Relaxed structures: Mo2S3Se

Sheets with different numbers of layers were taken from layered Mo2S3Se, stacked as in the bulk. Each sheet stands free in vacuum, and its atoms and in-plane lattice relaxed.

A sheet of Mo2S3Se (Pm), 1 layer, relaxed in PBE+D3(BJ) (GPAW):
12
Lattice="3.184 0 0 0 11.0096 0 0 0 16.4686" pbc="T T F"
Se 0 7.335 6.463
S 0 1.836 6.741
S 1.592 4.545 6.664
S 1.592 10.136 6.68
Mo 0 5.49 8.201
Mo 1.592 8.271 8.19
Mo 1.592 2.766 8.276
Mo 0 10.995 8.266
S 0 7.341 9.725
S 1.592 4.632 9.786
S 1.592 10.05 9.802
Se 0 1.831 10.003

A sheet of Mo2S3Se (Pm), 2 layers, relaxed in PBE+D3(BJ) (GPAW):
24
Lattice="3.184 0 0 0 11.0086 0 0 0 22.5883" pbc="T T F"
Se 0 7.342 6.452
S 1.592 4.565 6.645
S 0 1.846 6.706
S 1.592 10.136 6.655
Mo 1.592 2.779 8.241
Mo 0 5.499 8.189
Mo 1.592 8.276 8.176
Mo 0 11.005 8.233
S 0 7.347 9.717
S 1.592 4.632 9.77
S 1.592 10.063 9.769
Se 0 1.849 9.96
Se 0 10.911 12.627
S 1.592 2.713 12.831
S 1.592 8.132 12.803
S 0 5.419 12.871
Mo 1.592 0.847 14.341
Mo 0 9.067 14.348
Mo 0 3.573 14.407
Mo 1.592 6.349 14.407
S 1.592 2.631 15.947
S 1.592 8.206 15.929
S 0 10.921 15.875
Se 0 5.419 16.137
